Relaxed structures: CuAlO2

One point defect at a time was put into CuAlO2: O vacancy; Cu-on-Al antisite; Al-on-Cu antisite. The perfect cell has 32 atoms. Its lattice was held, and the atoms relaxed.

A neutral O vacancy in CuAlO2 (P63/mmc), 32-atom cell, relaxed in PBEsol (GPAW):
{"group": "P3m1", "cell": {"a": 5.715, "c": 11.342}, "sites": [["Al", "1b", "1/3", "2/3", 0.4972], ["Al", "1b", "1/3", "2/3", 0.9983], ["Al", "3d", 0.3302, 0.1651, 0.0023], ["Al", "3d", 0.3349, 0.1675, 0.4965], ["Cu", "1a", 0, 0, 0.2818], ["Cu", "1c", "2/3", "1/3", 0.7502], ["Cu", "3d", 0.0015, 0.5007, 0.2489], ["Cu", "3d", 0.1646, 0.3292, 0.7483], ["O", "1a", 0, 0, 0.0909], ["O", "1c", "2/3", "1/3", 0.5841], ["O", "1c", "2/3", "1/3", 0.9151], ["O", "3d", 0.0004, 0.5002, 0.4134], ["O", "3d", 0.0014, 0.5007, 0.0852], ["O", "3d", 0.1638, 0.3277, 0.5811], ["O", "3d", 0.1661, 0.3323, 0.9136]]}

A neutral Cu-on-Al antisite in CuAlO2 (P63/mmc), 32-atom cell, spin-polarized, relaxed in PBEsol (GPAW):
{"group": "P-3m1", "cell": {"a": 5.715, "c": 11.342}, "sites": [["Al", "1b", 0, 0, 0.5], ["Al", "3e", 0, 0.5, 0], ["Al", "3f", 0, 0.5, 0.5], ["Cu", "1a", 0, 0, 0], ["Cu", "2d", "1/3", "2/3", 0.7497], ["Cu", "6i", 0.1722, 0.3444, 0.2502], ["O", "2d", "1/3", "2/3", 0.5854], ["O", "2d", "1/3", "2/3", 0.913], ["O", "6i", 0.1666, 0.3332, 0.4147], ["O", "6i", 0.1743, 0.3487, 0.0885]]}

A neutral Al-on-Cu antisite in CuAlO2 (P63/mmc), 32-atom cell, relaxed in PBEsol (GPAW):
{"group": "P-6m2", "cell": {"a": 5.715, "c": 11.342}, "sites": [["Al", "1b", 0, 0, 0.5], ["Al", "2i", "2/3", "1/3", 0.2495], ["Al", "6n", 0.1669, 0.3338, 0.2479], ["Cu", "1c", "1/3", "2/3", 0], ["Cu", "3j", 0.3349, 0.1674, 0], ["Cu", "3k", 0.0012, 0.5006, 0.5], ["O", "2g", 0, 0, 0.3331], ["O", "2h", "1/3", "2/3", 0.1635], ["O", "6n", 0.0006, 0.5003, 0.3339], ["O", "6n", 0.3339, 0.1669, 0.1638]]}
